MgGeBi2 (I-42d)

MgGeBi2 was built from MgSiAs2 (I-42d) by replacing Si by Ge, then replacing As by Bi.

Method
We optimised the atoms and lattice with plane-wave r2SCAN in our DFT code, keeping the symmetry. For comparison we relaxed it with PBEsol (our DFT code), the machine-learned potential PET-OMAD-S and N12 (VASP).

Computing times, on virtual CPUs of a shared AMD EPYC server
Method | k-points | One run
r2SCAN (our DFT code) | 6×6×6 | 1.8 min on 1 CPU
PBEsol (our DFT code) | 6×6×6 | 1.7 min on 1 CPU
N12 (VASP) | 6×6×6 | not given
r2SCAN+D3(BJ)-ATM (our DFT code) | 6×6×6 | 63 s on 1 CPU
HISS (our DFT code) | 3×3×3 | 2.5 min on 1 CPU
HSE06 (VASP) | 3×3×3 | not given
PET-OMAD-S | n/a | under 1 s on 1 CPU
One run is the wall time to compute the 8-atom cell from scratch, at fixed geometry with those k-points, plus any analysis of its bands, orbitals and charges, which differs between methods. Semilocal runs correct the energies, forces and stresses of HISS (our DFT code) and HSE06 (VASP) for a coarse k-mesh, and a single run's time leaves them out.

N12 is a nonseparable gradient functional of the Minnesota family, fitted to molecules and solids.

Structure
data_MgGeBi2
_symmetry_space_group_name_H-M 'I-42d'
_symmetry_Int_Tables_number 122
_cell_length_a 6.618
_cell_length_b 6.618
_cell_length_c 12.566
_cell_angle_alpha 90
_cell_angle_beta 90
_cell_angle_gamma 90
loop_
_atom_site_label
_atom_site_fract_x
_atom_site_fract_y
_atom_site_fract_z
Mg1 0 0 0
Ge1 0 0 0.5
Bi1 0.25 0.2324 0.375

Stability
At 0 K, r2SCAN finds no imaginary vibration at the zone centre, though PET-OMAD-S finds a vibration that is very soft or unstable. In r2SCAN it is unstable against its elements.

Properties
Property | r2SCAN | PBEsol | PET-OMAD-S | N12
Formation energy (eV/atom) | 0.041 | 0.108 | 0.115 | 0.200
Volume per atom (Å³) | 34.40 | 34.05 | 34.17 | 34.52
Bulk modulus (GPa) | n/a | 36 | n/a | n/a
Shear modulus (GPa) | n/a | 12 | n/a | n/a
Debye temperature from elasticity (K) | n/a | 140 | n/a | n/a
Highest TO phonon at Γ (cm⁻¹) | 233 | 228 | 225 | n/a

It has no band gap in r2SCAN. It has none in HSE06 either.